Relaxed structures: BaAl2HfO6

In BaAl2HfO6, every Al atom was replaced by Sc, Ti, Fe or In. Each began in the structure of BaAl2HfO6, and the atoms and the lattice relaxed within its symmetry.

BaTi2HfO6 (P4/mmm), unstable to distortion according to a learned potential, relaxed in PBEsol (VASP):
{"group": "P4/mmm", "cell": {"a": 3.899, "c": 7.647}, "sites": [["Ba", "1d", 0.5, 0.5, 0.5], ["Hf", "1c", 0.5, 0.5, 0], ["O", "1a", 0, 0, 0], ["O", "1b", 0, 0, 0.5], ["O", "4i", 0, 0.5, 0.2104], ["Ti", "2g", 0, 0, 0.2394]]}

BaFe2HfO6 (P4/mmm), held on the lattice of BaAl2HfO6, spin-polarized, relaxed in PBEsol (VASP):
{"group": "P4/mmm", "cell": {"a": 3.727, "c": 7.428}, "sites": [["Ba", "1d", 0.5, 0.5, 0.5], ["Fe", "2g", 0, 0, 0.2475], ["Hf", "1c", 0.5, 0.5, 0], ["O", "1a", 0, 0, 0], ["O", "1b", 0, 0, 0.5], ["O", "4i", 0, 0.5, 0.2022]]}
